Relaxed structures: Y2Al3As2

The outermost plane of As on both faces of a (001) film of Y2Al3As2 was replaced by P, Sb or Bi. The film has 14 atoms in its cell. They relaxed, at the in-plane lattice that an earlier step gave it.

A (001) film of Y2Al3As2, about 14 Å thick (on the ordered crystal's own axes), relaxed in PBEsol (VASP):
14
Lattice="3.8092 0 0 -1.9046 5.1758 0 0 0 24.9762" pbc="T T F"
As 1.905 4.01 6.409
Y 1.905 1.066 6.932
Al 0 3.253 8.002
Al 0 0.009 8.964
Al 1.905 2.297 9.773
Y 0 4.464 11.183
As 0 1.606 11.431
As 1.905 4.463 13.545
Y 1.905 1.606 13.793
Al 0 3.772 15.203
Al 0 0.885 16.012
Al 1.905 2.817 16.974
Y 0 5.003 18.045
As 0 2.06 18.567

A (001) film of Y2Al3As2, about 14 Å thick (on the ordered crystal's own axes), with P for the outermost As, relaxed in PBEsol (VASP):
14
Lattice="3.8092 0 0 -1.9046 5.1758 0 0 0 25.1613" pbc="T T F"
P 1.905 4.026 6.638
Y 1.905 1.029 7.018
Al 0 3.205 8.023
Al 1.905 5.084 9.034
Al 1.905 2.261 9.855
Y 0 4.449 11.278
As 0 1.596 11.517
As 1.905 4.474 13.644
Y 1.905 1.621 13.883
Al 0 3.808 15.306
Al 0 0.986 16.127
Al 1.905 2.864 17.138
Y 0 5.04 18.143
P 0 2.044 18.523

A (001) film of Y2Al3As2, about 14 Å thick (on the ordered crystal's own axes), with Sb for the outermost As, relaxed in PBEsol (VASP):
14
Lattice="3.8092 0 0 -1.9046 5.1758 0 0 0 25.1613" pbc="T T F"
Sb 1.905 3.971 6.218
Y 1.905 1.077 7.054
Al 0 3.283 8.161
Al 0 0.076 9.084
Al 1.905 2.314 9.87
Y 0 4.471 11.279
As 0 1.609 11.527
As 1.905 4.461 13.634
Y 1.905 1.599 13.882
Al 0 3.755 15.291
Al 0 0.818 16.077
Al 1.905 2.787 17
Y 0 4.993 18.107
Sb 0 2.098 18.943

A (001) film of Y2Al3As2, about 14 Å thick (on the ordered crystal's own axes), with Bi for the outermost As, relaxed in PBEsol (VASP):
14
Lattice="3.8092 0 0 -1.9046 5.1758 0 0 0 25.1613" pbc="T T F"
Bi 1.905 3.946 6.049
Y 1.905 1.073 7.081
Al 0 3.282 8.17
Al 0 0.081 9.1
Al 1.905 2.314 9.87
Y 0 4.462 11.286
As 0 1.602 11.524
As 1.905 4.467 13.637
Y 1.905 1.607 13.876
Al 0 3.756 15.292
Al 0 0.813 16.061
Al 1.905 2.788 16.991
Y 0 4.996 18.08
Bi 0 2.123 19.112
